Rh3Ni2 (C2/m)

The starting structure is that of Rh (Fm-3m), with 2/5 of the Rh replaced by Ni in one ordered arrangement.

We optimised the atoms and lattice with plane-wave PBE in VASP, keeping the symmetry. For comparison we relaxed it with the machine-learned potential MACE-MPA-0.

Computing times, on virtual CPUs of a shared server
Method | k-points | One run
PBE (VASP) | 15×15×15 | 5.3 min on 16 CPUs
MACE-MPA-0 | n/a | under 1 s on 1 CPU
One run is the wall time to compute the 5-atom cell from scratch, at fixed geometry with those k-points, plus any analysis of its bands, orbitals and charges, which differs between methods.

The density of states is a broadened average over interpolated bands, and can be 20% or more from the value at the Fermi level itself. The spins were started parallel, and another order may lie lower.

Monoclinic, C2/m (No. 12), with a = 8.672 Å, b = 2.671 Å, c = 6.439 Å, β = 120.0°
Ni 4i (0.202, 0, 0.306)
Rh 2c (0, 0, 1/2), 4i (0.402, 0, 0.099)

Property | Method and value
Formation energy (eV/atom) | PBE gives 0.037, MACE-MPA-0 gives 0.037
Spin moment per atom (μB) | PBE gives 0.25
Volume per atom (Å³) | PBE gives 12.91, MACE-MPA-0 gives 13.11
Bulk modulus (GPa) | MACE-MPA-0 gives 238
Density of states at E_F (states/eV per atom) | PBE gives 1.76

It has no band gap in PBE, and the states at the Fermi level are mainly Rh d and Ni d.

At 0 K, MACE-MPA-0 finds no imaginary vibration in a supercell of 80 atoms. In PBE it is unstable against its elements.